Crystal record: V4Fe4Bi3Sb (P-43m)

This crystal was built from VFeSb (F-43m) by replacing 75% of the Sb by Bi in an ordered pattern.

How was it computed?
We optimised the atoms and lattice with plane-wave r2SCAN in our DFT code, keeping the symmetry. For comparison we relaxed it with PBEsol (our DFT code) and the machine-learned potential SevenNet-0.

Computing times, on virtual CPUs of a shared Intel Xeon (Granite Rapids) server
Method | k-points | One run
r2SCAN (our DFT code) | 4×4×4 | 2 min on 1 CPU
r2SCAN (VASP) | 4×4×4 | not given
PBEsol (our DFT code) | 4×4×4 | 60 s on 1 CPU
TPSS (VASP) | 4×4×4 | not given
SevenNet-0 | n/a | under 1 s on 1 CPU
One run is the wall time to compute the 12-atom cell from scratch, at fixed geometry with those k-points, plus any analysis of its bands, orbitals and charges, which differs between methods.

The properties listed below are for a state with no moment on Fe. Spin-orbit coupling is left out of the properties listed below, though the crystal holds Bi.

Where are the atoms?
The crystal is cubic (P-43m). Its primitive cell in fractional coordinates:
a, b, c = 5.856, 5.856, 5.856 Å; α, β, γ = 90°, 90°, 90°
V 0 0 0
V 0 0.5 0.5
V 0.5 0 0.5
V 0.5 0.5 0
Fe 0.2465 0.7535 0.7465
Fe 0.2465 0.2465 0.2535
Fe 0.7535 0.7535 0.2535
Fe 0.7535 0.2465 0.7465
Bi 0.5 0.5 0.5
Bi 0.5 0 0
Bi 0 0.5 0
Sb 0 0 0.5

What is known of its stability?
At 0 K, PBEsol finds no imaginary vibration at the zone centre, though SevenNet-0 finds it unstable against strain. In r2SCAN it is unstable against its elements.

What does the calculation predict?
Property | Method and value
Band gap (eV) | r2SCAN gives 0.59, PBEsol gives 0.28
Formation energy (eV/atom) | r2SCAN gives 0.233, PBEsol gives 0.056, SevenNet-0 gives 0.167
Volume per atom (Å³) | r2SCAN gives 16.73, PBEsol gives 16.45, SevenNet-0 gives 17.34
Bulk modulus (GPa) | r2SCAN gives 158, PBEsol gives 162

In r2SCAN the gap is indirect; the valence edge is mainly Fe d and V d; the conduction edge is mainly V d.